Pb2CdAs2 (Cmc21)

The starting structure is that of Ca2CdAs2 (Cmc2_1), with Ca replaced by Pb.

Method
The geometry is from PBE (GPAW, 550 eV cutoff) under symmetry constraints.

Computing times, on virtual CPUs of a shared server
Method | k-points | One run
PBE (GPAW) | 5×3×5 | 4 min on 2 CPUs
One run is the wall time to compute the 10-atom cell from scratch, at fixed geometry with those k-points, plus any analysis of its bands, orbitals and charges, which differs between methods.

Spin-orbit coupling is left out of the properties listed below, though the crystal holds Pb. In PBE, the valence edge lies off the points of symmetry and was only roughly located, which at times puts the hole mass 10% or more off.

Properties
Property | PBE
Band gap (eV) | 0.41
Formation energy (eV/atom) | −0.032
Volume per atom (Å³) | 28.58
Bulk modulus (GPa) | 36
Harmonic-mean hole mass (m_e) | 0.26
Shear modulus (GPa) | 13
Debye temperature from elasticity (K) | 140
Highest TO phonon at Γ (cm⁻¹) | 160

In PBE the gap is indirect; the valence edge is mainly As p. The machine-learned potential SevenNet-l3i5 has no result, as it relaxes the parent to another structure.

Stability
At 0 K, PBE finds no imaginary vibration at the zone centre.

Structure
The crystal is orthorhombic (Cmc21). Its primitive cell in extended XYZ format, in Å:
10
Lattice="4.442 0 0 0 0 7.7893 2.221 -8.2604 0" pbc="T T T"
As 4.442 -0.835 3.48
As 2.221 -7.425 7.374
As 4.442 -5.066 4.153
As 2.221 -3.194 0.259
Cd 4.442 -1.683 0.858
Cd 2.221 -6.577 4.753
Pb 4.442 -5.124 7.136
Pb 2.221 -3.137 3.241
Pb 4.442 -7.455 2.254
Pb 2.221 -0.805 6.149

Cd has 4 As at 2.75 to 2.82 Å.